Trigonal V5Cr3 from first principles

V5Cr3 was modelled from Cr (Pm-3n) by replacing 62.5% of the Cr by V in an ordered pattern.

Structure relaxed by r2SCAN in our DFT code. Relaxed separately: the hybrid HSE06 (our DFT code) and PBEsol (our DFT code).

Computing times, on virtual CPUs of a shared AMD EPYC server
Method | k-points | One run
r2SCAN (our DFT code) | 8×8×8 | 66 s on 1 CPU
r2SCAN (VASP) | 8×8×8 | not given
PBEsol (our DFT code) | 8×8×8 | 49 s on 1 CPU
r2SCAN+rVV10 (our DFT code) | 8×8×8 | 34 s on 1 CPU
HISS (our DFT code) | 7×7×7 | 62 s on 6 CPUs
HSE06 (our DFT code) | 7×7×7 | 45 s on 6 CPUs
One run is the wall time to compute the 8-atom cell from scratch, at fixed geometry with those k-points, plus any analysis of its bands, orbitals and charges, which differs between methods.

The properties listed below are for a state with no moment on Cr. HSE06 tends to make a metal's bands too wide and its moments too large, so a GGA is often nearer to measurement. The density of states is a broadened average over interpolated bands, and can be 20% or more from the value at the Fermi level itself.

The crystal is trigonal (R32). Its primitive cell in POSCAR format:
V5Cr3
1.0
4.6652 0.0356 0.0356
0.0356 4.6652 -0.0356
0.0356 -0.0356 4.6652
V Cr
5 3
Direct
0.9847 0.0153 0.0153
0.5153 0.4847 0.4847
0.25 0.9919 0.5081
0.4919 0.75 0.9919
0.0081 0.5081 0.75
0.75 0.9914 0.5086
0.4914 0.25 0.9914
0.0086 0.5086 0.25

Property | Method and value
Formation energy (eV/atom) | r2SCAN gives 0.152, PBEsol gives 0.053
Volume per atom (Å³) | r2SCAN gives 12.69, HSE06 gives 12.48, PBEsol gives 12.45
Bulk modulus (GPa) | PBEsol gives 222
Density of states within 0.4 eV of E_F (states/eV per atom) | r2SCAN gives 1.08, HSE06 gives 0.68, PBEsol gives 1.20
Shear modulus (GPa) | PBEsol gives 48
Debye temperature from elasticity (K) | PBEsol gives 383

It has no band gap in r2SCAN, and the states at the Fermi level are mainly V d and Cr d. It has none in HISS or HSE06 either. The machine-learned potential SevenNet-0 disagrees on the formation energy, giving −0.144 eV/atom.

At 0 K, r2SCAN finds no imaginary vibration at the zone centre, though the hybrid HISS in our DFT code finds it unstable, with imaginary vibration at the zone centre (down to 104i cm⁻¹). In r2SCAN it is unstable against its elements.